Relaxed structures: Al3BN2P2

A uniaxial stress strained Al3BN2P2 along [001]. Positive strain is tensile. Indices refer to the conventional cell of the ordered crystal (P-4m2). The atoms and the rest of the lattice relaxed, so that the only stress is the imposed one.

Al3BN2P2 (P-4m2), +0.8% uniaxial strain along [001], relaxed in r2SCAN (VASP):
{"group": "P-4m2", "cell": {"a": 3.311, "c": 9.399}, "sites": [["Al", "1b", 0.5, 0.5, 0], ["Al", "2e", 0, 0, 0.2149], ["B", "1c", 0.5, 0.5, 0.5], ["N", "2g", 0, 0.5, 0.1058], ["P", "2g", 0, 0.5, 0.6174]]}

Al3BN2P2 (P-4m2), +0.8% uniaxial strain along [001], relaxed in PBEsol (Quantum ESPRESSO):
{"group": "P-4m2", "cell": {"a": 3.311, "c": 9.398}, "sites": [["Al", "1b", 0.5, 0.5, 0], ["Al", "2e", 0, 0, 0.215], ["B", "1c", 0.5, 0.5, 0.5], ["N", "2g", 0, 0.5, 0.106], ["P", "2g", 0, 0.5, 0.6164]]}

Al3BN2P2 (P-4m2), +0.8% uniaxial strain along [001], relaxed in LDA (GPAW):
{"group": "P-4m2", "cell": {"a": 3.291, "c": 9.339}, "sites": [["Al", "1b", 0.5, 0.5, 0], ["Al", "2e", 0, 0, 0.2148], ["B", "1c", 0.5, 0.5, 0.5], ["N", "2g", 0, 0.5, 0.1058], ["P", "2g", 0, 0.5, 0.6164]]}

Al3BN2P2 (P-4m2), +1.6% uniaxial strain along [001], relaxed in r2SCAN (VASP):
{"group": "P-4m2", "cell": {"a": 3.303, "c": 9.474}, "sites": [["Al", "1b", 0.5, 0.5, 0], ["Al", "2e", 0, 0, 0.2156], ["B", "1c", 0.5, 0.5, 0.5], ["N", "2g", 0, 0.5, 0.1063], ["P", "2g", 0, 0.5, 0.6171]]}

Al3BN2P2 (P-4m2), +1.6% uniaxial strain along [001], relaxed in PBEsol (Quantum ESPRESSO):
{"group": "P-4m2", "cell": {"a": 3.303, "c": 9.473}, "sites": [["Al", "1b", 0.5, 0.5, 0], ["Al", "2e", 0, 0, 0.2158], ["B", "1c", 0.5, 0.5, 0.5], ["N", "2g", 0, 0.5, 0.1064], ["P", "2g", 0, 0.5, 0.6161]]}

Al3BN2P2 (P-4m2), +1.6% uniaxial strain along [001], relaxed in LDA (GPAW):
{"group": "P-4m2", "cell": {"a": 3.283, "c": 9.413}, "sites": [["Al", "1b", 0.5, 0.5, 0], ["Al", "2e", 0, 0, 0.2155], ["B", "1c", 0.5, 0.5, 0.5], ["N", "2g", 0, 0.5, 0.1063], ["P", "2g", 0, 0.5, 0.6161]]}

Al3BN2P2 (P-4m2), +2.4% uniaxial strain along [001], relaxed in r2SCAN (VASP):
{"group": "P-4m2", "cell": {"a": 3.295, "c": 9.548}, "sites": [["Al", "1b", 0.5, 0.5, 0], ["Al", "2e", 0, 0, 0.2163], ["B", "1c", 0.5, 0.5, 0.5], ["N", "2g", 0, 0.5, 0.1067], ["P", "2g", 0, 0.5, 0.6168]]}

Al3BN2P2 (P-4m2), +2.4% uniaxial strain along [001], relaxed in PBEsol (Quantum ESPRESSO):
{"group": "P-4m2", "cell": {"a": 3.295, "c": 9.547}, "sites": [["Al", "1b", 0.5, 0.5, 0], ["Al", "2e", 0, 0, 0.2165], ["B", "1c", 0.5, 0.5, 0.5], ["N", "2g", 0, 0.5, 0.1069], ["P", "2g", 0, 0.5, 0.6157]]}

Al3BN2P2 (P-4m2), +2.4% uniaxial strain along [001], relaxed in LDA (GPAW):
{"group": "P-4m2", "cell": {"a": 3.274, "c": 9.487}, "sites": [["Al", "1b", 0.5, 0.5, 0], ["Al", "2e", 0, 0, 0.2162], ["B", "1c", 0.5, 0.5, 0.5], ["N", "2g", 0, 0.5, 0.1067], ["P", "2g", 0, 0.5, 0.6158]]}

Al3BN2P2 (P-4m2), +2.4% uniaxial strain along [001], other dimensions held, relaxed in r2SCAN (VASP):
{"group": "P-4m2", "cell": {"a": 3.32, "c": 9.548}, "sites": [["Al", "1b", 0.5, 0.5, 0], ["Al", "2e", 0, 0, 0.216], ["B", "1c", 0.5, 0.5, 0.5], ["N", "2g", 0, 0.5, 0.1064], ["P", "2g", 0, 0.5, 0.6171]]}

Al3BN2P2 (P-4m2), +2.4% uniaxial strain along [001], other dimensions held, relaxed in PBEsol (Quantum ESPRESSO):
{"group": "P-4m2", "cell": {"a": 3.32, "c": 9.547}, "sites": [["Al", "1b", 0.5, 0.5, 0], ["Al", "2e", 0, 0, 0.2161], ["B", "1c", 0.5, 0.5, 0.5], ["N", "2g", 0, 0.5, 0.1066], ["P", "2g", 0, 0.5, 0.616]]}

Al3BN2P2 (P-4m2), +2.4% uniaxial strain along [001], other dimensions held, relaxed in LDA (GPAW):
{"group": "P-4m2", "cell": {"a": 3.3, "c": 9.487}, "sites": [["Al", "1b", 0.5, 0.5, 0], ["Al", "2e", 0, 0, 0.2159], ["B", "1c", 0.5, 0.5, 0.5], ["N", "2g", 0, 0.5, 0.1064], ["P", "2g", 0, 0.5, 0.6161]]}
